Relaxed structures: HfZr3C4

In HfZr3C4, one Zr atom in 12 was replaced by Ti or V. All runs used one cell of 32 atoms, in which the atoms and the lattice relaxed.

HfZr3C4 (Pm-3m), relaxed in r2SCAN:
{"group": "Pm-3m", "cell": {"a": 4.694}, "sites": [["C", "1a", 0, 0, 0], ["C", "3c", 0, 0.5, 0.5], ["Hf", "1b", 0.5, 0.5, 0.5], ["Zr", "3d", 0, 0, 0.5]]}

Ti substituting for Zr in HfZr3C4 (Pm-3m), 1 in 12, relaxed in r2SCAN:
{"group": "I4/mmm", "cell": {"a": 9.347, "c": 9.346}, "sites": [["C", "4d", 0, 0.5, 0.25], ["C", "4e", 0, 0, 0.2447], ["C", "8f", 0.25, 0.25, 0.25], ["C", "8i", 0, 0.2448, 0], ["C", "8j", 0, 0.25, 0.5], ["Hf", "8h", 0.2489, 0.2489, 0], ["Ti", "2a", 0, 0, 0], ["Zr", "2b", 0, 0, 0.5], ["Zr", "4c", 0, 0.5, 0], ["Zr", "16n", 0, 0.2489, 0.2489]]}

Ti substituting for Zr in HfZr3C4 (Pm-3m), 1 in 12, relaxed in PBEsol:
{"group": "I4/mmm", "cell": {"a": 9.268, "c": 9.267}, "sites": [["C", "4d", 0, 0.5, 0.25], ["C", "4e", 0, 0, 0.2445], ["C", "8f", 0.25, 0.25, 0.25], ["C", "8i", 0, 0.2446, 0], ["C", "8j", 0, 0.25, 0.5], ["Hf", "8h", 0.2489, 0.2489, 0], ["Ti", "2a", 0, 0, 0], ["Zr", "2b", 0, 0, 0.5], ["Zr", "4c", 0, 0.5, 0], ["Zr", "16n", 0, 0.249, 0.2489]]}

V substituting for Zr in HfZr3C4 (Pm-3m), 1 in 12, relaxed in r2SCAN:
{"group": "I4/mmm", "cell": {"a": 9.326, "c": 9.323}, "sites": [["C", "4d", 0, 0.5, 0.25], ["C", "4e", 0, 0, 0.2411], ["C", "8f", 0.25, 0.25, 0.25], ["C", "8i", 0, 0.2414, 0], ["C", "8j", 0, 0.25, 0.5], ["Hf", "8h", 0.2487, 0.2487, 0], ["V", "2a", 0, 0, 0], ["Zr", "2b", 0, 0, 0.5], ["Zr", "4c", 0, 0.5, 0], ["Zr", "16n", 0, 0.2486, 0.2486]]}

V substituting for Zr in HfZr3C4 (Pm-3m), 1 in 12, relaxed in PBEsol:
{"group": "I4/mmm", "cell": {"a": 9.247, "c": 9.245}, "sites": [["C", "4d", 0, 0.5, 0.25], ["C", "4e", 0, 0, 0.241], ["C", "8f", 0.25, 0.25, 0.25], ["C", "8i", 0, 0.2413, 0], ["C", "8j", 0, 0.25, 0.5], ["Hf", "8h", 0.2487, 0.2487, 0], ["V", "2a", 0, 0, 0], ["Zr", "2b", 0, 0, 0.5], ["Zr", "4c", 0, 0.5, 0], ["Zr", "16n", 0, 0.2487, 0.2486]]}
